Relaxed structures: Ru4IrNi3

Biaxial strain was applied to Ru4IrNi3 in the (010) plane. Positive strain is tensile. Indices refer to the conventional cell of the ordered crystal (Fmm2). On the hexagonal axes of the simpler crystal in which Ni and Ir aren't told apart, (010) is of the type {0001}. The atoms and the rest of the lattice relaxed, so that the only stress is the imposed one.

Ru4IrNi3 (Fmm2), relaxed in r2SCAN (VASP):
{"group": "Fmm2", "cell": {"a": 5.295, "b": 8.307, "c": 9.209}, "sites": [["Ir", "4a", 0, 0, 0.2941], ["Ni", "4a", 0, 0, 0.7918], ["Ni", "8d", 0.2482, 0, 0.5418], ["Ru", "8b", 0.25, 0.25, 0.2036], ["Ru", "8c", 0, 0.2469, 0.9618]]}

Ru4IrNi3 (Fmm2), -1% biaxial strain in the (010) plane, relaxed in PBEsol (Quantum ESPRESSO):
{"group": "Fmm2", "cell": {"a": 5.211, "b": 8.344, "c": 9.056}, "sites": [["Ir", "4a", 0, 0, 0.2939], ["Ni", "4a", 0, 0, 0.7911], ["Ni", "8d", 0.2478, 0, 0.5422], ["Ru", "8b", 0.25, 0.25, 0.2043], ["Ru", "8c", 0, 0.2473, 0.961]]}

Ru4IrNi3 (Fmm2), -2% biaxial strain in the (010) plane, relaxed in PBEsol (Quantum ESPRESSO):
{"group": "Fmm2", "cell": {"a": 5.159, "b": 8.413, "c": 8.965}, "sites": [["Ir", "4a", 0, 0, 0.2937], ["Ni", "4a", 0, 0, 0.7911], ["Ni", "8d", 0.2481, 0, 0.5423], ["Ru", "8b", 0.25, 0.25, 0.2046], ["Ru", "8c", 0, 0.2473, 0.9606]]}

Ru4IrNi3 (Fmm2), -3% biaxial strain in the (010) plane, relaxed in PBEsol (Quantum ESPRESSO):
{"group": "Fmm2", "cell": {"a": 5.106, "b": 8.488, "c": 8.873}, "sites": [["Ir", "4a", 0, 0, 0.2935], ["Ni", "4a", 0, 0, 0.7911], ["Ni", "8d", 0.2483, 0, 0.5424], ["Ru", "8b", 0.25, 0.25, 0.205], ["Ru", "8c", 0, 0.2473, 0.9603]]}

Ru4IrNi3 (Fmm2), -3% biaxial strain in the (010) plane, relaxed in r2SCAN (VASP):
{"group": "Fmm2", "cell": {"a": 5.136, "b": 8.522, "c": 8.932}, "sites": [["Ir", "4a", 0, 0, 0.2937], ["Ni", "4a", 0, 0, 0.7916], ["Ni", "8d", 0.2485, 0, 0.5423], ["Ru", "8b", 0.25, 0.25, 0.2046], ["Ru", "8c", 0, 0.2463, 0.9604]]}

Ru4IrNi3 (Fmm2), -3% biaxial strain in the (010) plane, other dimensions held, relaxed in PBEsol (Quantum ESPRESSO):
{"group": "Fmm2", "cell": {"a": 5.106, "b": 8.276, "c": 8.873}, "sites": [["Ir", "4a", 0, 0, 0.294], ["Ni", "4a", 0, 0, 0.7909], ["Ni", "8d", 0.2472, 0, 0.5425], ["Ru", "8b", 0.25, 0.25, 0.2046], ["Ru", "8c", 0, 0.2459, 0.9605]]}
